Triclinic Cs2Na2ZrS3Se from first principles

Cs2Na2ZrS3Se was built from Cs2Ag2ZrS3Se (P1) by replacing Ag by Na.

Method
The geometry is from PBEsol (our DFT code, 420 eV cutoff). Single-point runs followed with the hybrid HSE06 (VASP).

Computing times, on virtual CPUs of a shared AMD EPYC server
Method | k-points | One run
PBEsol (our DFT code) | 4×4×4 | 94 s on 1 CPU
r2SCAN (our DFT code) | 4×4×4 | 77 s on 1 CPU
DD-r2SCANH (VASP) | 2×3×2 | not given
HSE06 (VASP) | 2×3×2 | not given
One run is the wall time to compute the 9-atom cell from scratch, at fixed geometry with those k-points, plus any analysis of its bands, orbitals and charges, which differs between methods. One run of DD-r2SCANH (VASP) leaves out the run for its permittivity.

An atom moved by 1.3 Å as the cell relaxed, so its bonds may not be those that it was built with. The cell's proportions changed by 41% as it relaxed. The formation energy's elemental references include the S8 molecule.

Structure
data_Cs2Na2ZrS3Se
_symmetry_space_group_name_H-M 'P1'
_symmetry_Int_Tables_number 1
_cell_length_a 6.797
_cell_length_b 6.898
_cell_length_c 7.635
_cell_angle_alpha 104.17
_cell_angle_beta 106.33
_cell_angle_gamma 92.7
loop_
_atom_site_label
_atom_site_fract_x
_atom_site_fract_y
_atom_site_fract_z
S1 0.1648 0.3946 0.305
S2 0.7604 0.9854 0.327
S3 0.3003 0.1117 0.7011
Se1 0.8928 0.5212 0.7185
Zr1 0.0318 0.2515 0.5098
Na1 0.0496 0.7482 0.4872
Na2 0.5169 0.2494 0.4798
Cs1 0.8371 0.051 0.9
Cs2 0.4168 0.5755 0.0426

Stability
At 0 K, PBEsol finds no imaginary vibration at the zone centre, though r2SCAN in our DFT code finds almost no stiffness against one strain.

Properties
Property | PBEsol | HSE06
Band gap (eV) | 2.96 | 3.95
Formation energy (eV/atom) | −1.330 | n/a
Volume per atom (Å³) | 36.72 | n/a
Mean static permittivity | 6.4 | n/a

In PBEsol the gap is indirect; the valence edge is mainly S p and Se p. The hybrid DD-r2SCANH in the program VASP disagrees on the band gap, giving 5.29 eV. Local-orbital optB88-vdW in the program CP2K has no result, as its relaxation didn't settle in 14 steps. TM in the program VASP has no result, as its relaxation didn't settle in 14 steps.